Relaxed structures: HfRuPtSi2

One point defect at a time was put into HfRuPtSi2: Hf-on-Ru antisite; Pt-on-Ru antisite; Ru-on-Pt antisite. The perfect cell has 45 atoms. Its lattice was held, and the atoms relaxed.

HfRuPtSi2 (I-4m2), relaxed in r2SCAN+SOC:
{"group": "I-4m2", "cell": {"a": 3.944, "c": 9.873}, "sites": [["Hf", "2a", 0, 0, 0], ["Pt", "2d", 0, 0.5, 0.75], ["Ru", "2c", 0, 0.5, 0.25], ["Si", "4e", 0, 0, 0.3849]]}

A neutral Hf-on-Ru antisite in HfRuPtSi2 (I-4m2), 45-atom cell, relaxed in r2SCAN:
{"group": "I-4m2", "cell": {"a": 11.834, "c": 9.878}, "sites": [["Hf", "2b", 0, 0, 0.5], ["Hf", "2d", 0, 0.5, 0.75], ["Hf", "8g", 0.1686, 0.1686, 0], ["Hf", "8i", 0, 0.3317, 0.4916], ["Pt", "2c", 0, 0.5, 0.25], ["Pt", "8h", 0.1637, 0.3363, 0.75], ["Pt", "8i", 0, 0.1657, 0.2551], ["Ru", "8h", 0.1671, 0.3329, 0.25], ["Ru", "8i", 0, 0.1662, 0.7468], ["Si", "4e", 0, 0, 0.1161], ["Si", "8i", 0, 0.3187, 0.8965], ["Si", "8i", 0, 0.3315, 0.1216], ["Si", "16j", 0.1669, 0.1691, 0.6146]]}

A neutral Hf-on-Ru antisite in HfRuPtSi2 (I-4m2), 45-atom cell, relaxed in PBEsol:
{"group": "I-4m2", "cell": {"a": 11.784, "c": 9.864}, "sites": [["Hf", "2b", 0, 0, 0.5], ["Hf", "2d", 0, 0.5, 0.75], ["Hf", "8g", 0.1677, 0.1677, 0], ["Hf", "8i", 0, 0.3324, 0.4921], ["Pt", "2c", 0, 0.5, 0.25], ["Pt", "8h", 0.1637, 0.3363, 0.75], ["Pt", "8i", 0, 0.1657, 0.2552], ["Ru", "8h", 0.1671, 0.3329, 0.25], ["Ru", "8i", 0, 0.1661, 0.7463], ["Si", "4e", 0, 0, 0.116], ["Si", "8i", 0, 0.3188, 0.8963], ["Si", "8i", 0, 0.3316, 0.1212], ["Si", "16j", 0.1671, 0.1692, 0.6144]]}

A neutral Pt-on-Ru antisite in HfRuPtSi2 (I-4m2), 45-atom cell, relaxed in r2SCAN:
{"group": "I-4m2", "cell": {"a": 11.834, "c": 9.878}, "sites": [["Hf", "2b", 0, 0, 0.5], ["Hf", "8g", 0.1657, 0.1657, 0], ["Hf", "8i", 0, 0.3306, 0.4965], ["Pt", "2c", 0, 0.5, 0.25], ["Pt", "2d", 0, 0.5, 0.75], ["Pt", "8h", 0.1663, 0.3337, 0.75], ["Pt", "8i", 0, 0.1666, 0.2511], ["Ru", "8h", 0.1669, 0.3331, 0.25], ["Ru", "8i", 0, 0.1663, 0.7488], ["Si", "4e", 0, 0, 0.1149], ["Si", "8i", 0, 0.3282, 0.8881], ["Si", "8i", 0, 0.3333, 0.1156], ["Si", "16j", 0.1666, 0.1669, 0.6147]]}

A neutral Pt-on-Ru antisite in HfRuPtSi2 (I-4m2), 45-atom cell, relaxed in PBEsol:
{"group": "I-4m2", "cell": {"a": 11.784, "c": 9.864}, "sites": [["Hf", "2b", 0, 0, 0.5], ["Hf", "8g", 0.1661, 0.1661, 0], ["Hf", "8i", 0, 0.3314, 0.4966], ["Pt", "2c", 0, 0.5, 0.25], ["Pt", "2d", 0, 0.5, 0.75], ["Pt", "8h", 0.1662, 0.3338, 0.75], ["Pt", "8i", 0, 0.1666, 0.2513], ["Ru", "8h", 0.167, 0.333, 0.25], ["Ru", "8i", 0, 0.1663, 0.7489], ["Si", "4e", 0, 0, 0.1148], ["Si", "8i", 0, 0.3281, 0.8883], ["Si", "8i", 0, 0.3332, 0.1156], ["Si", "16j", 0.1665, 0.167, 0.6145]]}

A neutral Ru-on-Pt antisite in HfRuPtSi2 (I-4m2), 45-atom cell, relaxed in r2SCAN:
{"group": "I-4m2", "cell": {"a": 11.834, "c": 9.878}, "sites": [["Hf", "2a", 0, 0, 0], ["Hf", "8g", 0.1686, 0.1686, 0.5], ["Hf", "8i", 0, 0.3387, 0.9954], ["Pt", "8h", 0.1657, 0.3343, 0.25], ["Pt", "8i", 0, 0.1667, 0.7491], ["Ru", "2c", 0, 0.5, 0.25], ["Ru", "2d", 0, 0.5, 0.75], ["Ru", "8h", 0.1686, 0.3314, 0.75], ["Ru", "8i", 0, 0.167, 0.2519], ["Si", "4e", 0, 0, 0.3847], ["Si", "8i", 0, 0.3337, 0.3865], ["Si", "8i", 0, 0.3373, 0.6196], ["Si", "16j", 0.1656, 0.1669, 0.1155]]}

A neutral Ru-on-Pt antisite in HfRuPtSi2 (I-4m2), 45-atom cell, relaxed in PBEsol:
{"group": "I-4m2", "cell": {"a": 11.784, "c": 9.864}, "sites": [["Hf", "2a", 0, 0, 0], ["Hf", "8g", 0.1683, 0.1683, 0.5], ["Hf", "8i", 0, 0.3376, 0.9959], ["Pt", "8h", 0.1656, 0.3344, 0.25], ["Pt", "8i", 0, 0.1668, 0.7491], ["Ru", "2c", 0, 0.5, 0.25], ["Ru", "2d", 0, 0.5, 0.75], ["Ru", "8h", 0.1685, 0.3315, 0.75], ["Ru", "8i", 0, 0.1671, 0.2519], ["Si", "4e", 0, 0, 0.3849], ["Si", "8i", 0, 0.3339, 0.3868], ["Si", "8i", 0, 0.3374, 0.6193], ["Si", "16j", 0.1657, 0.1669, 0.1153]]}

A neutral Ru-on-Pt antisite in HfRuPtSi2 (I-4m2), 45-atom cell, relaxed in r2SCAN+SOC:
{"group": "I-4m2", "cell": {"a": 11.831, "c": 9.873}, "sites": [["Hf", "2a", 0, 0, 0], ["Hf", "8g", 0.1686, 0.1686, 0.5], ["Hf", "8i", 0, 0.3388, 0.9955], ["Pt", "8h", 0.1657, 0.3343, 0.25], ["Pt", "8i", 0, 0.1667, 0.7492], ["Ru", "2c", 0, 0.5, 0.25], ["Ru", "2d", 0, 0.5, 0.75], ["Ru", "8h", 0.1686, 0.3314, 0.75], ["Ru", "8i", 0, 0.167, 0.2519], ["Si", "4e", 0, 0, 0.3847], ["Si", "8i", 0, 0.3337, 0.3865], ["Si", "8i", 0, 0.3372, 0.6196], ["Si", "16j", 0.1656, 0.1669, 0.1155]]}
